Crystal record: ScPtP (F-43m)

This crystal was derived from ScPtSb (F-43m) by replacing Sb by P.

Structure relaxed by r2SCAN in the program VASP. Also run on that structure: RPA@r2SCAN (VASP). Relaxed separately: the hybrid HSE06 (VASP) and PBEsol (Quantum ESPRESSO).

Computing times, on virtual CPUs of a shared Intel Xeon server
Method | k-points | One run
r2SCAN (VASP) | 8×8×8 | not given
r2SCAN (GPAW) | 8×8×8 | 46 s on 2 CPUs
PBEsol (Quantum ESPRESSO) | 8×8×8 | not given
TM (VASP) | 8×8×8 | not given
LAK (VASP) | 8×8×8 | not given
HSE06 (VASP) | 4×4×4 | not given
sX-LDA (VASP) | 4×4×4 | not given
RPA@r2SCAN (VASP) | n/a | not given
One run is the wall time to compute the 3-atom cell from scratch, at fixed geometry with those k-points, plus any analysis of its bands, orbitals and charges, which differs between methods. Semilocal runs correct the energies, forces and stresses of HSE06 (VASP) and sX-LDA (VASP) for a coarse k-mesh, and a single run's time leaves them out. The RPA's time for a cell covers about twenty starts of its program, on the primitive cell and several k-meshes, which count as one run.

Spin-orbit coupling is left out of the properties listed below, though the crystal holds Pt. The formation energy's elemental references include orthorhombic P. The RPA's numerical error is about 5 meV per atom in a crystal with a clear gap and 15 in one without, or at times three times that, so it doesn't resolve smaller differences. The HSE06 k-mesh is coarse, which can put its gap about 0.1 eV off.

The crystal is cubic (F-43m). Its primitive cell in extended XYZ format, in Å:
3
Lattice="0 3.0055 3.0055 3.0055 0 3.0055 3.0055 3.0055 0" pbc="T T T"
Sc 0 0 0
P 3.005 3.005 3.005
Pt 4.508 4.508 4.508

At 0 K, PBEsol finds no imaginary vibration at the zone centre.

Property | Method and value
Band gap (eV) | r2SCAN gives 0.32, HSE06 gives 0.70, PBEsol gives 0.25
Formation energy (eV/atom) | r2SCAN gives −1.236, HSE06 gives −1.301, PBEsol gives −1.145, RPA@r2SCAN gives −1.101
Volume per atom (Å³) | r2SCAN gives 18.10, HSE06 gives 17.96, PBEsol gives 17.64
Bulk modulus (GPa) | PBEsol gives 143
Harmonic-mean electron mass (m_e) | r2SCAN gives 0.057, HSE06 gives 0.104
Harmonic-mean hole mass (m_e) | r2SCAN gives 0.11, HSE06 gives 0.15
Shear modulus (GPa) | PBEsol gives 49
Debye temperature from elasticity (K) | PBEsol gives 308
Highest TO phonon at Γ (cm⁻¹) | PBEsol gives 279

In r2SCAN the gap is direct; the valence edge is mainly Sc d and Pt p; the conduction edge is mainly P s and Pt s.